Crystal record: CdZnPbO4 (P2/m)

CdZnPbO4 was built from CdZnSnO4 (P2/m; itself made from Cd2SnO4 by substitution) by replacing Sn by Pb.

VASP relaxed the cell in r2SCAN, with PBE PAW potentials (O, Zn, Cd, Pb_d), a 520 eV cutoff, Gaussian smearing of 0.02 eV. That geometry also served for the hybrid HSE06 (VASP). A copy was also relaxed with PBEsol (VASP).

Computing times, on virtual CPUs of a shared Intel Xeon server
Method | k-points | One run
r2SCAN (VASP) | 5×8×3 | 3.7 min on 12 CPUs
PBEsol (VASP) | 5×8×3 | 4.3 min on 2 CPUs
HSE06 (VASP) | 3×5×2 | 12 min on 16 CPUs
HSEsol (VASP) | 3×5×2 | 13 min on 16 CPUs
One run is the wall time to compute the 14-atom cell from scratch, at fixed geometry with those k-points, plus any analysis of its bands, orbitals and charges, which differs between methods.

A machine-learned potential finds that this structure, once disturbed, distorts and gains at least 55 meV per atom. Spin-orbit coupling is left out of the properties listed below, though the crystal holds Pb. Optical values are for the mean permittivity over polarisations, from direct transitions, broadened by 0.1 eV or more, and lack excitons, local fields and phonons. They have a k-mesh of their own (8×12×4), which can leave them a few per cent off. For HSE06 they come from the transitions of r2SCAN, all moved by the difference between the direct gaps, which can jump by a few tenths of an eV where that gap changes its k-point or its bands. The onset of absorption is not the band gap. In tests on known crystals, it was typically 23% too low in PBEsol and 8% too low in r2SCAN, but 9% too high with the hybrid HSE06.

Method | Band gap (eV) | Formation energy (eV/atom) | Volume per atom (Å³) | Onset of strong absorption (10 per μm), in eV
r2SCAN | 0.42 | −1.218 | 12.86 | 2.34
HSE06 | 1.32 | n/a | n/a | 2.84
PBEsol | 0.00 | −1.089 | 12.83 | n/a

In r2SCAN the valence edge is mainly O p. mBJ in the program VASP has no result, as it failed a test of convergence.

At 0 K, the machine-learned potential MACE-MPA-0 finds it unstable, with imaginary vibration at the zone centre (down to 51i cm⁻¹).

data_CdZnPbO4
_symmetry_space_group_name_H-M 'P2/m'
_symmetry_Int_Tables_number 10
_cell_length_a 5.417
_cell_length_b 3.237
_cell_length_c 10.269
_cell_angle_alpha 90
_cell_angle_beta 91.02
_cell_angle_gamma 90
loop_
_atom_site_label
_atom_site_fract_x
_atom_site_fract_y
_atom_site_fract_z
O1 0.1589 0 0.1946
O2 0.2735 0 0.6751
O3 0.2771 0.5 0.4167
O4 0.7514 0.5 0.0492
Zn1 0.0334 0.5 0.6903
Cd1 0.4592 0.5 0.1911
Pb1 0 0 0
Pb2 0.5 0 0.5